Relaxed structures: TlAsTe2

In TlAsTe2, a fraction x of the As atoms was replaced by Sb. Every composition used one cell of 12 atoms with 3 of these sites, and the atoms and the lattice relaxed.

TlAsTe2 (R-3m), relaxed in r2SCAN (VASP):
{"group": "R-3m", "cell": {"a": 4.264, "c": 23.586}, "sites": [["As", "3b", 0, 0, 0.5], ["Te", "6c", 0, 0, 0.2337], ["Tl", "3a", 0, 0, 0]]}

TlAsTe2 (started in R-3m), relaxed in PBEsol (VASP) (doubtful: it relaxed to a cell whose proportions differ from the given one's by over 8%):
{"group": "C2/m", "cell": {"a": 7.318, "b": 4.227, "c": 7.99, "beta": 107.8}, "sites": [["As", "2d", 0, 0.5, 0.5], ["Te", "4i", 0.2354, 0, 0.7058], ["Tl", "2a", 0, 0, 0]]}

TlAsTe2 (started in R-3m), relaxed in SOGGA (VASP):
{"group": "C2/m", "cell": {"a": 7.266, "b": 4.198, "c": 7.93, "beta": 107.82}, "sites": [["As", "2d", 0, 0.5, 0.5], ["Te", "4i", 0.2356, 0, 0.7064], ["Tl", "2a", 0, 0, 0]]}

TlAsTe2 (started in R-3m), relaxed in HSE06 (VASP):
{"group": "C2/m", "cell": {"a": 7.334, "b": 4.236, "c": 8.248, "beta": 107.26}, "sites": [["As", "2d", 0, 0.5, 0.5], ["Te", "4i", 0.2326, 0, 0.6977], ["Tl", "2a", 0, 0, 0]]}

Tl3SbAs2Te6 (C2/m), relaxed in PBEsol (VASP) (doubtful: it relaxed to a cell whose proportions differ from the given one's by over 8%):
{"group": "C2/m", "cell": {"a": 7.432, "b": 12.856, "c": 8.034, "beta": 107.92}, "sites": [["As", "4h", 0, 0.1669, 0.5], ["Sb", "2d", 0, 0.5, 0.5], ["Te", "4i", 0.2205, 0, 0.7073], ["Te", "8j", 0.2454, 0.3258, 0.7129], ["Tl", "2a", 0, 0, 0], ["Tl", "4g", 0, 0.341, 0]]}

Tl3SbAs2Te6 (C2/m), relaxed in SOGGA (VASP):
{"group": "C2/m", "cell": {"a": 7.378, "b": 12.763, "c": 7.975, "beta": 107.9}, "sites": [["As", "4h", 0, 0.1671, 0.5], ["Sb", "2d", 0, 0.5, 0.5], ["Te", "4i", 0.2199, 0, 0.7075], ["Te", "8j", 0.2459, 0.3256, 0.7138], ["Tl", "2a", 0, 0, 0], ["Tl", "4g", 0, 0.3419, 0]]}

Tl3SbAs2Te6 (C2/m), relaxed in HSE06 (VASP):
{"group": "C2/m", "cell": {"a": 7.46, "b": 12.901, "c": 8.285, "beta": 107.44}, "sites": [["As", "4h", 0, 0.1661, 0.5], ["Sb", "2d", 0, 0.5, 0.5], ["Te", "4i", 0.2175, 0, 0.6994], ["Te", "8j", 0.2428, 0.3256, 0.7044], ["Tl", "2a", 0, 0, 0], ["Tl", "4g", 0, 0.3394, 0]]}

Tl3Sb2AsTe6 (C2/m), relaxed in PBEsol (VASP) (doubtful: it relaxed to a cell whose proportions differ from the given one's by over 8%):
{"group": "C2/m", "cell": {"a": 7.546, "b": 13.059, "c": 8.058, "beta": 108.16}, "sites": [["As", "2d", 0, 0.5, 0.5], ["Sb", "4h", 0, 0.1658, 0.5], ["Te", "4i", 0.2438, 0.5, 0.2793], ["Te", "8j", 0.2303, 0.341, 0.7149], ["Tl", "2a", 0, 0, 0], ["Tl", "4g", 0, 0.3254, 0]]}

Tl3Sb2AsTe6 (C2/m), relaxed in SOGGA (VASP):
{"group": "C2/m", "cell": {"a": 7.496, "b": 12.97, "c": 7.986, "beta": 108.24}, "sites": [["As", "2d", 0, 0.5, 0.5], ["Sb", "4h", 0, 0.1655, 0.5], ["Te", "4i", 0.2425, 0.5, 0.2774], ["Te", "8j", 0.2305, 0.3411, 0.7159], ["Tl", "2a", 0, 0, 0], ["Tl", "4g", 0, 0.3244, 0]]}

Tl3Sb2AsTe6 (C2/m), relaxed in HSE06 (VASP):
{"group": "C2/m", "cell": {"a": 7.579, "b": 13.119, "c": 8.31, "beta": 107.67}, "sites": [["As", "2d", 0, 0.5, 0.5], ["Sb", "4h", 0, 0.1664, 0.5], ["Te", "4i", 0.2468, 0.5, 0.2888], ["Te", "8j", 0.2274, 0.3412, 0.7065], ["Tl", "2a", 0, 0, 0], ["Tl", "4g", 0, 0.3272, 0]]}

TlSbTe2 (C2/m), relaxed in r2SCAN (VASP):
{"group": "C2/m", "cell": {"a": 7.736, "b": 4.467, "c": 8.328, "beta": 108.04}, "sites": [["Sb", "2d", 0, 0.5, 0.5], ["Te", "4i", 0.2391, 0, 0.7172], ["Tl", "2a", 0, 0, 0]]}

TlSbTe2 (C2/m), relaxed in PBEsol (VASP) (doubtful: it relaxed to a cell whose proportions differ from the given one's by over 8%):
{"group": "C2/m", "cell": {"a": 7.655, "b": 4.42, "c": 8.078, "beta": 108.43}, "sites": [["Sb", "2d", 0, 0.5, 0.5], ["Te", "4i", 0.2411, 0, 0.7233], ["Tl", "2a", 0, 0, 0]]}

TlSbTe2 (C2/m), relaxed in SOGGA (VASP):
{"group": "C2/m", "cell": {"a": 7.603, "b": 4.39, "c": 8.016, "beta": 108.47}, "sites": [["Sb", "2d", 0, 0.5, 0.5], ["Te", "4i", 0.2416, 0, 0.7245], ["Tl", "2a", 0, 0, 0]]}

TlSbTe2 (C2/m), relaxed in HSE06 (VASP):
{"group": "C2/m", "cell": {"a": 7.692, "b": 4.444, "c": 8.339, "beta": 107.95}, "sites": [["Sb", "2d", 0, 0.5, 0.5], ["Te", "4i", 0.2381, 0, 0.714], ["Tl", "2a", 0, 0, 0]]}
